Relaxed structures: Ag2In3

In Ag2In3, every In atom was replaced by Al, Ga or Sn. Each began in the structure of Ag2In3, and the atoms and the lattice relaxed within its symmetry.

Ag2In3 (P-3m1), relaxed in AM05 (VASP):
{"group": "P-3m1", "cell": {"a": 4.7, "c": 5.827}, "sites": [["Ag", "2d", "1/3", "2/3", 0.1571], ["In", "1a", 0, 0, 0], ["In", "2d", "1/3", "2/3", 0.6451]]}

Ag2In3 (P-3m1), relaxed in vdW-DF2 (VASP):
{"group": "P-3m1", "cell": {"a": 5.028, "c": 6.665}, "sites": [["Ag", "2d", "1/3", "2/3", 0.2092], ["In", "1a", 0, 0, 0], ["In", "2d", "1/3", "2/3", 0.6703]]}

Ag2In3 (P-3m1), relaxed in HSEsol (our DFT code):
{"group": "P-3m1", "cell": {"a": 4.69, "c": 5.809}, "sites": [["Ag", "2d", "1/3", "2/3", 0.1559], ["In", "1a", 0, 0, 0], ["In", "2d", "1/3", "2/3", 0.6439]]}

Ag2In3 (P-3m1), relaxed in HSE06 (our DFT code):
{"group": "P-3m1", "cell": {"a": 4.762, "c": 5.911}, "sites": [["Ag", "2d", "1/3", "2/3", 0.1563], ["In", "1a", 0, 0, 0], ["In", "2d", "1/3", "2/3", 0.6436]]}

Ag2In3 (P-3m1), relaxed in rev-vdW-DF2 (CP2K):
{"group": "P-3m1", "cell": {"a": 4.785, "c": 6.006}, "sites": [["Ag", "2d", "1/3", "2/3", 0.1618], ["In", "1a", 0, 0, 0], ["In", "2d", "1/3", "2/3", 0.6466]]}

Ag2Ga3 (P-3m1), relaxed in r2SCAN (our DFT code):
{"group": "P-3m1", "cell": {"a": 4.418, "c": 5.528}, "sites": [["Ag", "2d", "1/3", "2/3", 0.1626], ["Ga", "1a", 0, 0, 0], ["Ga", "2d", "1/3", "2/3", 0.6391]]}

Ag2Ga3 (P-3m1), relaxed in HSE06 (our DFT code):
{"group": "P-3m1", "cell": {"a": 4.453, "c": 5.573}, "sites": [["Ag", "2d", "1/3", "2/3", 0.1574], ["Ga", "1a", 0, 0, 0], ["Ga", "2d", "1/3", "2/3", 0.6353]]}

Ag2Sn3 (P-3m1), unstable to distortion according to a learned potential, relaxed in r2SCAN (our DFT code):
{"group": "P-3m1", "cell": {"a": 4.572, "c": 6.757}, "sites": [["Ag", "2d", "1/3", "2/3", 0.1945], ["Sn", "1a", 0, 0, 0], ["Sn", "2d", "1/3", "2/3", 0.6402]]}

Ag2Sn3 (P-3m1), unstable to distortion according to a learned potential, relaxed in PBEsol (our DFT code):
{"group": "P-3m1", "cell": {"a": 4.562, "c": 6.591}, "sites": [["Ag", "2d", "1/3", "2/3", 0.1909], ["Sn", "1a", 0, 0, 0], ["Sn", "2d", "1/3", "2/3", 0.6454]]}

Ag2Sn3 (P-3m1), unstable to distortion according to a learned potential, relaxed in AM05 (VASP):
{"group": "P-3m1", "cell": {"a": 4.574, "c": 6.555}, "sites": [["Ag", "2d", "1/3", "2/3", 0.1891], ["Sn", "1a", 0, 0, 0], ["Sn", "2d", "1/3", "2/3", 0.6464]]}

Ag2Sn3 (P-3m1), unstable to distortion according to a learned potential, relaxed in vdW-DF2 (VASP):
{"group": "P-3m1", "cell": {"a": 4.85, "c": 7.148}, "sites": [["Ag", "2d", "1/3", "2/3", 0.2058], ["Sn", "1a", 0, 0, 0], ["Sn", "2d", "1/3", "2/3", 0.6514]]}

Ag2Sn3 (P-3m1), unstable to distortion according to a learned potential, relaxed in HSEsol (our DFT code):
{"group": "P-3m1", "cell": {"a": 4.628, "c": 6.387}, "sites": [["Ag", "2d", "1/3", "2/3", 0.1861], ["Sn", "1a", 0, 0, 0], ["Sn", "2d", "1/3", "2/3", 0.6469]]}

Ag2Sn3 (P-3m1), unstable to distortion according to a learned potential, relaxed in HSE06 (our DFT code):
{"group": "P-3m1", "cell": {"a": 4.692, "c": 6.457}, "sites": [["Ag", "2d", "1/3", "2/3", 0.1857], ["Sn", "1a", 0, 0, 0], ["Sn", "2d", "1/3", "2/3", 0.6466]]}

Ag2Sn3 (P-3m1), unstable to distortion according to a learned potential, relaxed in rev-vdW-DF2 (CP2K):
{"group": "P-3m1", "cell": {"a": 4.705, "c": 6.786}, "sites": [["Ag", "2d", "1/3", "2/3", 0.1898], ["Sn", "1a", 0, 0, 0], ["Sn", "2d", "1/3", "2/3", 0.6464]]}

Ag2Sn3 (P-3m1), held on the lattice of Ag2In3, relaxed in r2SCAN (our DFT code):
{"group": "P-3m1", "cell": {"a": 4.731, "c": 5.903}, "sites": [["Ag", "2d", "1/3", "2/3", 0.1808], ["Sn", "1a", 0, 0, 0], ["Sn", "2d", "1/3", "2/3", 0.6556]]}

Ag2Sn3 (P-3m1), held on the lattice of Ag2In3, relaxed in PBEsol (our DFT code):
{"group": "P-3m1", "cell": {"a": 4.692, "c": 5.837}, "sites": [["Ag", "2d", "1/3", "2/3", 0.1772], ["Sn", "1a", 0, 0, 0], ["Sn", "2d", "1/3", "2/3", 0.6552]]}

Ag2Sn3 (P-3m1), held on the lattice of Ag2In3, relaxed in HSE06 (our DFT code):
{"group": "P-3m1", "cell": {"a": 4.762, "c": 5.91}, "sites": [["Ag", "2d", "1/3", "2/3", 0.1713], ["Sn", "1a", 0, 0, 0], ["Sn", "2d", "1/3", "2/3", 0.6495]]}
